Relaxed structures: CaCo4O8

In CaCo4O8, one O atom in 16 (site 2 of 2) was replaced by F, P or Cl. All runs used one cell of 26 atoms, in which the atoms and the lattice relaxed.

CaCo4O8 (R-3m), spin-polarized, relaxed in PBE (Quantum ESPRESSO):
{"group": "R-3m", "cell": {"a": 5.648, "c": 16.407}, "sites": [["Ca", "3b", 0, 0, 0.5], ["Co", "3a", 0, 0, 0], ["Co", "9e", 0, 0.5, 0], ["O", "6c", 0, 0, 0.2767], ["O", "18h", 0.0007, 0.5004, 0.2736]]}

F substituting for O (site 2 of 2) in CaCo4O8 (R-3m), 1 in 16, spin-polarized, relaxed in PBE (Quantum ESPRESSO):
{"group": "R3m", "cell": {"a": 5.663, "c": 32.708}, "sites": [["Ca", "3a", 0, 0, 0.2497], ["Ca", "3a", 0, 0, 0.7503], ["Co", "3a", 0, 0, 0.0001], ["Co", "3a", 0, 0, 0.4999], ["Co", "9b", 0.1667, 0.3334, 0.8333], ["Co", "9b", 0.1702, 0.3404, 0.3323], ["F", "3a", 0, 0, 0.3666], ["O", "3a", 0, 0, 0.1383], ["O", "3a", 0, 0, 0.6374], ["O", "3a", 0, 0, 0.8616], ["O", "9b", 0.0006, 0.5003, 0.8632], ["O", "9b", 0.0037, 0.5019, 0.3629], ["O", "9b", 0.1669, 0.3338, 0.47], ["O", "9b", 0.1681, 0.3362, 0.9704]]}

P substituting for O (site 2 of 2) in CaCo4O8 (R-3m), 1 in 16, spin-polarized, relaxed in PBE (Quantum ESPRESSO):
{"group": "R3m", "cell": {"a": 5.654, "c": 32.85}, "sites": [["Ca", "3a", 0, 0, 0.2502], ["Ca", "3a", 0, 0, 0.7523], ["Co", "3a", 0, 0, 0.0014], ["Co", "3a", 0, 0, 0.501], ["Co", "9b", 0.0004, 0.5002, 0.5012], ["Co", "9b", 0.1732, 0.3463, 0.3334], ["O", "3a", 0, 0, 0.1397], ["O", "3a", 0, 0, 0.3597], ["O", "3a", 0, 0, 0.8628], ["O", "9b", 0.0036, 0.5018, 0.3642], ["O", "9b", 0.0047, 0.5024, 0.6369], ["O", "9b", 0.1667, 0.3335, 0.1978], ["O", "9b", 0.1669, 0.3339, 0.4712], ["P", "3a", 0, 0, 0.6185]]}

Cl substituting for O (site 2 of 2) in CaCo4O8 (R-3m), 1 in 16, spin-polarized, relaxed in PBE (Quantum ESPRESSO):
{"group": "R3m", "cell": {"a": 5.683, "c": 32.77}, "sites": [["Ca", "3a", 0, 0, 0.2492], ["Ca", "3a", 0, 0, 0.7497], ["Cl", "3a", 0, 0, 0.3824], ["Co", "3a", 0, 0, 0.4997], ["Co", "3a", 0, 0, 0.9989], ["Co", "9b", 0.1667, 0.3334, 0.833], ["Co", "9b", 0.1697, 0.3395, 0.3317], ["O", "3a", 0, 0, 0.1381], ["O", "3a", 0, 0, 0.6356], ["O", "3a", 0, 0, 0.8611], ["O", "9b", 0.0008, 0.5004, 0.8627], ["O", "9b", 0.0052, 0.5026, 0.3613], ["O", "9b", 0.1673, 0.3346, 0.4699], ["O", "9b", 0.1687, 0.3374, 0.9698]]}
